Relaxed structures: Ge4SeTe3

In Ge4SeTe3, one Se atom in 4 was replaced by Br or Sb. All runs used one cell of 32 atoms, in which the atoms and the lattice relaxed.

Ge4SeTe3 (Pm), relaxed in r2SCAN (VASP):
{"group": "Pm", "cell": {"a": 4.369, "b": 8.236, "c": 6.025, "beta": 94.71}, "sites": [["Ge", "1a", 0.5017, 0, 0.4711], ["Ge", "1b", 0.5153, 0.5, 0.4949], ["Ge", "2c", 0.0249, 0.2402, 0.9987], ["Se", "1a", 0.4243, 0, 0.0401], ["Te", "1b", 0.4436, 0.5, 0.0281], ["Te", "2c", 0.9486, 0.2482, 0.5262]]}

Ge4SeTe3 (Pm), relaxed in PBEsol (GPAW):
{"group": "Pm", "cell": {"a": 4.177, "b": 8.193, "c": 5.883, "beta": 91.68}, "sites": [["Ge", "1a", 0.487, 0, 0.4751], ["Ge", "1b", 0.4922, 0.5, 0.499], ["Ge", "2c", 0.0142, 0.2387, 0.0055], ["Se", "1a", 0.4481, 0, 0.0308], ["Te", "1b", 0.4586, 0.5, 0.0209], ["Te", "2c", 0.9588, 0.2492, 0.5235]]}

Br substituting for Se in Ge4SeTe3 (Pm), 1 in 4, relaxed in r2SCAN (VASP):
32
Lattice="-0.4254 8.2921 6.0036 -0.4254 -8.2921 6.0036 8.3218 0 5.9863" pbc="T T T"
Ge 2.067 0 3.076
Ge -0.317 -1.978 5.968
Ge 4.08 -1.96 6.001
Ge -0.317 1.978 5.968
Ge 4.08 1.96 6.001
Te 1.477 -4.106 6.155
Se 1.434 0 6.183
Se 5.798 0 6.23
Te 1.477 4.106 6.155
Ge 1.582 0 8.828
Ge 5.957 0 8.822
Ge 6.012 -4.118 8.931
Ge 6.012 4.118 8.931
Ge 1.598 -4.129 8.978
Ge 1.598 4.129 8.978
Te 7.883 -2.045 9.123
Te 7.883 2.045 9.123
Te 3.506 -6.221 9.179
Te 3.482 -2.052 9.165
Te 3.482 2.052 9.165
Te 3.506 6.221 9.179
Ge 7.831 -6.061 11.938
Ge 7.831 6.061 11.938
Ge 3.62 -1.966 12.004
Ge 3.62 1.966 12.004
Te 5.529 -4.206 12.122
Te 5.529 4.206 12.122
Se 5.324 0 12.242
Br 1.19 0 12.287
Ge 5.495 0 14.835
Te 7.422 -2.085 15.131
Te 7.422 2.085 15.131

Br substituting for Se in Ge4SeTe3 (Pm), 1 in 4, relaxed in PBEsol (GPAW):
32
Lattice="-0.2465 8.2228 5.8758 -0.2465 -8.2228 5.8758 8.1097 0 6.0918" pbc="T T T"
Ge 1.942 0 3.258
Ge -0.202 -1.985 5.883
Ge -0.202 1.985 5.883
Te 1.671 -4.096 6.016
Ge 3.994 -1.933 6.03
Se 1.628 0 6.021
Ge 3.994 1.933 6.03
Te 1.671 4.096 6.016
Se 5.805 0 6.2
Ge 1.687 0 8.746
Ge 1.679 -4.108 8.842
Ge 5.851 0 8.828
Ge 1.679 4.108 8.842
Ge 5.874 -4.102 9.023
Te 3.641 -2.051 9.039
Te 3.641 2.051 9.039
Ge 5.874 4.102 9.023
Te 3.648 -6.168 9.052
Te 7.827 -2.043 9.126
Te 7.827 2.043 9.126
Te 3.648 6.168 9.052
Ge 3.76 -1.952 11.902
Br 1.404 0 11.931
Ge 3.76 1.952 11.902
Ge 7.791 -6.083 11.967
Te 5.61 -4.124 12.023
Te 5.61 4.124 12.023
Ge 7.791 6.083 11.967
Se 5.552 0 12.076
Ge 5.598 0 14.706
Te 7.572 -2.055 15.003
Te 7.572 2.055 15.003

Sb substituting for Se in Ge4SeTe3 (Pm), 1 in 4, relaxed in r2SCAN (VASP):
32
Lattice="-0.5164 8.1963 6.0112 -0.5164 -8.1963 6.0112 8.2987 0 5.8684" pbc="T T T"
Ge 2.038 0 2.815
Ge -0.375 -6.177 5.947
Ge 4.02 -1.968 5.944
Ge 4.02 1.968 5.944
Ge -0.375 6.177 5.947
Ge -0.412 -1.942 5.984
Ge -0.412 1.942 5.984
Te 1.416 -4.051 6.147
Te 1.416 4.051 6.147
Se 5.756 0 6.156
Se 1.288 0 6.25
Ge 5.896 0 8.721
Ge 1.504 -4.097 8.947
Ge 5.92 -4.069 8.853
Ge 1.43 0 8.904
Ge 1.504 4.097 8.947
Ge 5.92 4.069 8.853
Te 7.814 -2.015 9.013
Te 7.814 2.015 9.013
Te 3.402 -6.151 9.138
Te 3.36 -2.024 9.141
Te 3.36 2.024 9.141
Te 3.402 6.151 9.138
Ge 3.415 -1.921 11.958
Ge 3.415 1.921 11.958
Te 5.293 -4.111 12.103
Sb 0.989 0 12.1
Te 5.293 4.111 12.103
Se 5.159 0 12.196
Ge 5.331 0 14.778
Te 7.258 -2.057 15.025
Te 7.258 2.057 15.025

Sb substituting for Se in Ge4SeTe3 (Pm), 1 in 4, relaxed in PBEsol (GPAW):
32
Lattice="-0.3151 8.1618 5.8773 -0.3151 -8.1618 5.8773 8.0727 0 5.9961" pbc="T T T"
Ge 1.914 0 2.88
Ge -0.262 -6.148 5.875
Ge -0.25 -1.928 5.899
Ge -0.25 1.928 5.899
Ge -0.262 6.148 5.875
Te 1.598 -4.053 6.027
Ge 3.946 -1.944 5.976
Ge 3.946 1.944 5.976
Te 1.598 4.053 6.027
Se 1.532 0 6.103
Se 5.751 0 6.149
Ge 5.79 0 8.742
Ge 1.596 -4.079 8.829
Ge 1.557 0 8.786
Ge 1.596 4.079 8.829
Ge 5.781 -4.06 8.899
Ge 5.781 4.06 8.899
Te 3.545 -6.128 9.026
Te 3.532 -2.028 9.021
Te 3.532 2.028 9.021
Te 3.545 6.128 9.026
Te 7.74 -2.023 9.061
Te 7.74 2.023 9.061
Ge 3.606 -1.918 11.846
Ge 3.606 1.918 11.846
Sb 1.325 0 11.876
Te 5.475 -4.097 11.973
Se 5.417 0 12.035
Te 5.475 4.097 11.973
Ge 5.449 0 14.639
Te 7.404 -2.052 14.937
Te 7.404 2.052 14.937
